Crystal record: Ti3Mo2Zn (P4/mmm)

Ti3Mo2Zn was derived from Ti3Mo2Al (P4/mmm) by replacing Al by Zn.

Method
The geometry is from r2SCAN (our DFT code, 500 eV cutoff) under symmetry constraints. Values from PBEsol (our DFT code) follow a separate relaxation.

Computing times, on virtual CPUs of a shared AMD EPYC server
Method | k-points | One run
r2SCAN (our DFT code) | 12×12×4 | 40 s on 1 CPU
PBEsol (our DFT code) | 12×12×4 | 31 s on 1 CPU
TPSS (VASP) | 12×12×4 | not given
HSE06 (our DFT code) | 10×10×3 | 37 s on 4 CPUs
One run is the wall time to compute the 6-atom cell from scratch, at fixed geometry with those k-points, plus any analysis of its bands, orbitals and charges, which differs between methods.

The plasma energy is the unscreened one, from the bands' slopes on the Fermi surface, which was sampled on a fine grid of its own, and not on the k-mesh. It is not the plasmon's energy, which is shifted by transitions between bands. Among metals that have been measured, Drude fits to optical data mostly come within 10% of such values for simple and noble metals. They are up to about 40% lower for transition metals and their compounds, and lower still for strongly correlated ones. The mean over directions is a root mean square. The resistivity is only the part that phonons cause in a perfect, ordered crystal, by the Boltzmann equation with harmonic phonons and no thermal expansion. In tests, half of 74 compounds measured 1.1 to 2 times r2SCAN's value, or 1.2 to 2.1 times PBEsol's, in part from their defects. A quarter measured more, carbides often several times as much, and a few about a third less than was computed. With a mean free path under about 3 nm a real metal's resistivity begins to saturate. That is left out, and may be why PBEsol puts titanium's and vanadium's about 25% high. The mean over directions is the inverse of the mean conductivity, and is near a polycrystal's value.

Structure
The crystal is tetragonal (P4/mmm). Its primitive cell in fractional coordinates:
a, b, c = 3.207, 3.207, 9.182 Å; α, β, γ = 90°, 90°, 90°
Zn 0.5 0.5 0.5
Ti 0 0 0
Ti 0 0 0.3244
Ti 0 0 0.6756
Mo 0.5 0.5 0.1726
Mo 0.5 0.5 0.8274

Stability
At 0 K, r2SCAN finds an imaginary vibration in a supercell of 192 atoms, which may only come from too few k-points, though PBEsol finds no imaginary vibration in a supercell of 192 atoms.

Properties
Property | Method and value
Formation energy (eV/atom) | r2SCAN gives −0.145, PBEsol gives −0.152
Volume per atom (Å³) | r2SCAN gives 15.74, PBEsol gives 15.33
Resistivity from phonons at 300 K (mean over directions), in μΩ cm | PBEsol gives 33.5
Drude plasma energy (mean over directions), in eV | r2SCAN gives 5.22, PBEsol gives 5.29

It has no band gap in r2SCAN, and the states at the Fermi level are mainly Ti d and Mo d. It has none in HSE06 either.